Relaxed structures: AgSbS2

One point defect at a time was put into AgSbS2: Ag-on-S antisite (next to 2 Ag and 1 Sb); Sb vacancy. The perfect cell has 32 atoms. Its lattice was held, and the atoms relaxed.

AgSbS2 (P-1), relaxed in PBEsol (VASP):
{"group": "P-1", "cell": {"a": 4.336, "b": 6.717, "c": 13.059, "alpha": 99.53, "beta": 90.0, "gamma": 108.83}, "sites": [["Ag", "1d", 0.5, 0, 0], ["Ag", "1f", 0.5, 0, 0.5], ["Ag", "2i", 0.0096, 0.9999, 0.75], ["S", "2i", 0.0698, 0.7773, 0.5821], ["S", "2i", 0.2124, 0.7183, 0.3035], ["S", "2i", 0.2922, 0.2226, 0.9179], ["S", "2i", 0.4942, 0.2819, 0.1965], ["Sb", "2i", 0.1999, 0.4994, 0.1219], ["Sb", "2i", 0.2996, 0.4993, 0.6219]]}

A neutral Ag-on-S antisite (next to 2 Ag and 1 Sb) in AgSbS2 (P-1), 32-atom cell, relaxed in PBEsol (VASP):
32
Lattice="-6.3569 2.1681 0.1097 0 8.6722 0 -4.2957 -2.1681 -12.7859" pbc="T T T"
S -5.726 5.705 -11.897
S -5.798 1.583 -11.761
Sb -7.6 -0.129 -11.239
Sb -7.585 4.179 -11.194
S -9.172 5.977 -10.368
S -9.176 1.597 -10.255
Ag -4.758 6.496 -9.742
Ag -4.663 2.267 -9.598
S -6.618 8.099 -8.903
S -6.61 3.753 -8.828
Sb -8.232 6.39 -7.975
Sb -8.171 1.982 -7.919
S -3.633 1.437 -7.469
S -3.745 5.799 -7.529
Ag -5.211 -0.001 -6.43
Ag -5.292 4.365 -6.397
S -6.872 7.27 -5.467
S -6.803 2.892 -5.266
Sb -2.306 6.739 -4.896
Sb -2.351 2.252 -4.782
S -3.952 0.493 -3.888
S -3.834 4.959 -3.922
Ag -5.943 6.123 -3.467
Ag -5.784 2.127 -3.078
S -1.356 7.057 -2.562
S -1.374 2.658 -2.465
Sb -2.84 4.644 -1.562
Sb -3.126 8.769 -1.474
S -4.74 3.002 -0.967
Ag -4.823 6.647 -0.912
Ag -5.868 9.164 -0.408
Ag -6.307 4.46 0.088

A neutral Sb vacancy in AgSbS2 (P-1), 32-atom cell, relaxed in PBEsol (VASP):
31
Lattice="-6.3569 2.1681 0.1097 0 8.6722 0 -4.2957 -2.1681 -12.7859" pbc="T T T"
S -5.666 1.816 -12.185
S -5.738 5.771 -11.813
Sb -7.611 4.219 -11.165
S -9.129 6.048 -10.378
S -9.776 2.316 -10.198
Ag -4.829 2.114 -9.65
Ag -4.921 6.793 -9.717
S -6.562 3.707 -8.838
S -6.709 8.42 -8.785
Sb -8.374 2.07 -8.083
Sb -8.221 6.611 -8.083
S -3.815 5.901 -7.617
S -3.647 1.702 -7.213
Ag -5.402 0.117 -6.586
Ag -5.188 4.272 -6.436
S -6.717 2.703 -5.362
S -6.726 7.144 -5.289
Sb -2.246 2.095 -4.874
Sb -2.246 6.509 -4.822
S -3.865 4.728 -4.115
S -3.845 0.422 -3.905
Ag -5.642 6.321 -3.193
Ag -5.714 2.083 -3.143
S -1.252 6.961 -2.482
S -1.185 2.57 -2.446
Sb -2.84 4.227 -1.514
Sb -2.827 8.725 -1.522
S -4.723 2.714 -0.956
S -4.644 7.055 -0.991
Ag -6.166 4.44 -0.025
Ag -0.029 6.229 -0.019
